Relaxed structures: HfTiGe2Si2

Films of HfTiGe2Si2 with (100) faces were cut to different thicknesses. Each has the bulk's composition, and bare surfaces. Indices refer to the conventional cell of the ordered crystal (C2). The in-plane lattice was held at the bulk's, and all atoms relaxed.

The (100) surface of HfTiGe2Si2 (C2), 4.4 Å film, relaxed in PBE (VASP):
12
Lattice="8.6448 0 0 0 5.1088 0 0 0 15.1963" pbc="T T F"
Ge 6.195 1.663 6.087
Ge 8.072 3.759 6.341
Si 4.602 4.804 6.46
Si 2.677 1.26 6.705
Hf 2.095 3.795 6.713
Ti 0.132 1.143 7.132
Ti 4.454 2.597 8.065
Si 7 2.48 8.492
Hf 6.417 5.054 8.483
Si 0.28 4.045 8.736
Ge 3.75 5.09 8.855
Ge 1.873 2.077 9.11

The (100) surface of HfTiGe2Si2 (C2), 6.6 Å film, relaxed in PBE (VASP):
18
Lattice="8.6448 0 0 0 5.1088 0 0 0 17.3926" pbc="T T F"
Ge 8 3.817 6.384
Si 2.798 1.277 6.522
Hf 2.121 3.817 6.487
Ti 0.031 1.232 6.649
Ge 5.927 1.694 6.567
Si 4.855 4.128 6.638
Ge 1.412 2.493 8.696
Ti 4.283 2.493 8.696
Si 7.369 2.493 8.696
Si 0.745 5.048 8.696
Ge 3.512 5.048 8.696
Hf 6.537 5.048 8.696
Ti 0.031 3.754 10.744
Si 4.855 0.858 10.754
Ge 5.927 3.292 10.826
Hf 2.121 1.17 10.905
Si 2.798 3.709 10.871
Ge 8 1.17 11.009

The (100) surface of HfTiGe2Si2 (C2), 8.8 Å film, relaxed in PBE (VASP):
24
Lattice="8.6448 0 0 0 5.1088 0 0 0 19.5889" pbc="T T F"
Ge 8.06 3.83 6.409
Ge 6.028 1.878 6.501
Si 4.786 4.128 6.507
Si 2.695 1.246 6.626
Hf 2.119 3.78 6.571
Ti 0.03 1.237 6.719
Hf 6.47 5.071 8.496
Ti 4.315 2.486 8.627
Si 7.362 2.525 8.712
Ge 3.541 5.068 8.685
Ge 1.399 2.407 8.796
Si 0.742 4.935 8.766
Si 5.065 1.298 10.823
Ge 5.721 3.826 10.793
Ge 7.863 1.165 10.903
Si 3.039 3.708 10.877
Ti 8.638 3.747 10.962
Hf 2.148 1.162 11.093
Ti 4.352 4.995 12.87
Hf 6.441 2.452 13.018
Si 7.017 4.987 12.963
Si 0.464 2.105 13.082
Ge 1.706 4.355 13.088
Ge 3.738 2.403 13.18
